Au6GaBi (Pmm2)

This crystal was modelled from Au6InBi (Pmm2) by replacing In by Ga.

Our DFT code relaxed the cell in PBEsol, with our DFT code's soft PAW datasets, plane waves to 420 eV, Gaussian smearing of 0.1 eV.

Computing times, on virtual CPUs of a shared AMD EPYC server
Method | k-points | One run
PBEsol (our DFT code) | 8×6×7 | 88 s on 1 CPU
rMS-RPBEl (VASP) | 8×6×7 | not given
One run is the wall time to compute the 8-atom cell from scratch, at fixed geometry with those k-points, plus any analysis of its bands, orbitals and charges, which differs between methods.

The density of states is a broadened average over interpolated bands, and can be 20% or more from the value at the Fermi level itself.

The crystal is orthorhombic (Pmm2). Its primitive cell in POSCAR format:
Au6GaBi
1.0
4.2536 0 0
0 6.5466 0
0 0 5.4114
Ga Au Bi
1 6 1
Direct
0 0.5 0.0569
0 0 0.9722
0.5 0.5 0.3564
0 0.2801 0.5602
0 0.7199 0.5602
0.5 0.2758 0.8976
0.5 0.7242 0.8976
0.5 0 0.3773

Property | PBEsol
Formation energy (eV/atom) | −0.022
Volume per atom (Å³) | 18.84
Density of states at E_F (states/eV per atom) | 0.29
Highest phonon at Γ (cm⁻¹) | 180

It has no band gap in PBEsol. Local-orbital optB88-vdW in the program SIESTA has no result, as it relaxes the crystal to another structure. r2SCAN in our DFT code has no result, as it relaxes the crystal to another structure.

At 0 K, PBEsol finds a vibration that is very soft or unstable.